MgBiS2Br (C2/m)

The starting structure is a calculated one, made by putting other elements into a structure from the Materials Project or the Crystallography Open Database and relaxing it with the learned potential PET-OMat.

How was it computed?
r2SCAN: meta-GGA DFT (our DFT code), gave the structure
HSE06: hybrid DFT (our DFT code), relaxed for itself
PBEsol: plane-wave DFT (our DFT code), relaxed for itself

Computing times, on virtual CPUs of a shared AMD EPYC server
Method | k-points | One run
r2SCAN (our DFT code) | 7×7×3 | 77 s on 1 CPU
PBEsol (our DFT code) | 7×7×3 | 49 s on 1 CPU
r2SCAN+D3(BJ)-ATM (our DFT code) | 7×7×3 | 42 s on 1 CPU
MS-B86bl (VASP) | 7×7×3 | not given
r2SCANh (our DFT code) | 4×4×2 | 52 s on 2 CPUs
HSE06 (our DFT code) | 4×4×2 | 72 s on 1 CPU
One run is the wall time to compute the 10-atom cell from scratch, at fixed geometry with those k-points, plus any analysis of its bands, orbitals and charges, which differs between methods. Semilocal runs correct the energies, forces and stresses of r2SCANh (our DFT code) and HSE06 (our DFT code) for a coarse k-mesh, and a single run's time leaves them out.

Spin-orbit coupling is left out of the properties listed below, though the crystal holds Bi. The formation energy's elemental references include the Br2 molecule and the S8 molecule. The HSE06 k-mesh is coarse, which can put its gap about 0.05 eV off.

Where are the atoms?
The crystal is monoclinic (C2/m). Its primitive cell in extended XYZ format, in Å:
10
Lattice="6.3775 -1.9645 0.0211 6.3775 1.9645 0.0211 -0.2667 0 9.6099" pbc="T T T"
Mg 0 0 0
Mg -0.133 0 4.805
S 0.714 0 7.258
S 11.774 0 2.394
S 4.371 0 9.121
S 8.117 0 0.532
Br 4.525 0 5.432
Br 7.963 0 4.22
Bi 3.628 0 1.897
Bi 8.86 0 7.755

Bi has 5 S at 2.59 to 3.06 Å.

What does the calculation predict?
Property | r2SCAN | HSE06 | PBEsol
Band gap (eV) | 2.64 | 3.02 | 2.23
Formation energy (eV/atom) | −1.139 | −1.031 | −1.015
Volume per atom (Å³) | 24.08 | 24.09 | 23.19
Mean static permittivity | 21.3 | n/a | 23.2
Bulk modulus (GPa) | n/a | 36 | 44
Harmonic-mean electron mass (m_e) | 0.437 | 0.407 | 0.400

In r2SCAN the gap is indirect; the valence edge is mainly S p; the conduction edge is mainly Bi p.

What is known of its stability?
At 0 K, r2SCAN finds no imaginary vibration at the zone centre.